Tetragonal PtPd4Cu4 from first principles

The starting structure is a calculated one from the Alexandria database (agm006048115).

Method
Structure relaxed by r2SCAN in our DFT code. Also run on that structure: the hybrid HSE06 (our DFT code). Relaxed separately: PBEsol (our DFT code) and the machine-learned potential PET-OMat-S.

Computing times, on virtual CPUs of a shared Intel Xeon server
Method | k-points | One run
r2SCAN (our DFT code) | 8×8×8 | 2.2 min on 1 CPU
r2SCAN (VASP) | 8×8×8 | not given
PBEsol (our DFT code) | 8×8×8 | 88 s on 1 CPU
r2SCAN+SOC (our DFT code) | 8×8×8 | 3.1 min on 2 CPUs
HSE06 (our DFT code) | 8×8×8 | 1.7 min on 12 CPUs
HSEsol (our DFT code) | 8×8×8 | 1.8 min on 12 CPUs
PET-OMat-S | n/a | under 1 s on 1 CPU
One run is the wall time to compute the 9-atom cell from scratch, at fixed geometry with those k-points, plus any analysis of its bands, orbitals and charges, which differs between methods.

HSE06 tends to make a metal's bands too wide and its moments too large, so a GGA is often nearer to measurement. The density of states is a broadened average over interpolated bands, and can be 20% or more from the value at the Fermi level itself.

Structure
data_PtPd4Cu4
_symmetry_space_group_name_H-M 'I4/mmm'
_symmetry_Int_Tables_number 139
_cell_length_a 8.09
_cell_length_b 8.09
_cell_length_c 3.732
_cell_angle_alpha 90
_cell_angle_beta 90
_cell_angle_gamma 90
loop_
_atom_site_label
_atom_site_fract_x
_atom_site_fract_y
_atom_site_fract_z
Cu1 0.3334 0.3334 0
Pd1 0 0.3277 0
Pt1 0 0 0

Stability
At 0 K, PBEsol finds no imaginary vibration at the zone centre.

Properties
Property | r2SCAN | HSE06 | PBEsol | PET-OMat-S
Formation energy (eV/atom) | −0.099 | n/a | −0.079 | −0.098
Volume per atom (Å³) | 13.57 | n/a | 13.31 | 13.91
Bulk modulus (GPa) | n/a | n/a | 195 | 163
Density of states at E_F (states/eV per atom) | 0.68 | 0.34 | 0.82 | n/a
Shear modulus (GPa) | n/a | n/a | 60 | 51
Debye temperature from elasticity (K) | n/a | n/a | 313 | 292
Highest phonon at Γ (cm⁻¹) | n/a | n/a | 218 | 202

It has no band gap in r2SCAN. It has none in HSE06 or HSEsol either.